Relaxed structures: Cd3ZnS4

Hydrostatic pressure was applied to Cd3ZnS4. The atoms and the lattice relaxed at each pressure.

Cd3ZnS4 (P-43m), at 1.5 GPa, relaxed in LDA (VASP):
{"group": "P-43m", "cell": {"a": 5.616}, "sites": [["Cd", "3c", 0, 0.5, 0.5], ["S", "4e", 0.2364, 0.2364, 0.2364], ["Zn", "1a", 0, 0, 0]]}

Cd3ZnS4 (P-43m), at 3 GPa, relaxed in LDA (VASP):
{"group": "P-43m", "cell": {"a": 5.582}, "sites": [["Cd", "3c", 0, 0.5, 0.5], ["S", "4e", 0.2363, 0.2363, 0.2363], ["Zn", "1a", 0, 0, 0]]}

Cd3ZnS4 (P-43m), at 4.5 GPa, relaxed in LDA (VASP):
{"group": "P-43m", "cell": {"a": 5.551}, "sites": [["Cd", "3c", 0, 0.5, 0.5], ["S", "4e", 0.2362, 0.2362, 0.2362], ["Zn", "1a", 0, 0, 0]]}

Cd3ZnS4 (P-43m), at 6 GPa, relaxed in LDA (VASP):
{"group": "P-43m", "cell": {"a": 5.523}, "sites": [["Cd", "3c", 0, 0.5, 0.5], ["S", "4e", 0.2361, 0.2361, 0.2361], ["Zn", "1a", 0, 0, 0]]}
